Relaxed structures: SmPtSn

One point defect at a time was put into SmPtSn: Sn vacancy; Sm vacancy; Pt vacancy (next to 3 Sm and 6 Sn). The perfect cell has 27 atoms. Its lattice was held, and the atoms relaxed.

SmPtSn (P-62m), spin-polarized, relaxed in PBEsol:
{"group": "P-62m", "cell": {"a": 7.455, "c": 4.13}, "sites": [["Pt", "1b", 0, 0, 0.5], ["Pt", "2c", "1/3", "2/3", 0], ["Sm", "3g", 0, 0.5856, 0.5], ["Sn", "3f", 0, 0.2529, 0]]}

SmPtSn (started in P-62m), spin-polarized, relaxed in r2SCAN:
{"group": "P31m", "cell": {"a": 7.548, "c": 4.174}, "sites": [["Pt", "1a", 0, 0, 0.9999], ["Pt", "2b", "1/3", "2/3", 0.5001], ["Sm", "3c", 0, 0.5863, 0], ["Sn", "3c", 0, 0.2516, 0.4999]]}

A neutral Pt vacancy (next to 3 Sm and 6 Sn) in SmPtSn (P-62m), 27-atom cell, spin-polarized, relaxed in PBEsol:
{"group": "R3m", "cell": {"a": 12.912, "c": 12.39}, "sites": [["Pt", "3a", 0, 0, 0.3352], ["Pt", "3a", 0, 0, 0.6635], ["Pt", "18c", 0.0008, 0.3351, 0.1666], ["Sm", "9b", 0.057, 0.5285, 0.3338], ["Sm", "9b", 0.0574, 0.5287, 0.9989], ["Sm", "9b", 0.0659, 0.5329, 0.6674], ["Sn", "9b", 0.165, 0.0825, 0.8359], ["Sn", "9b", 0.1676, 0.0838, 0.166], ["Sn", "9b", 0.1694, 0.0847, 0.4985]]}
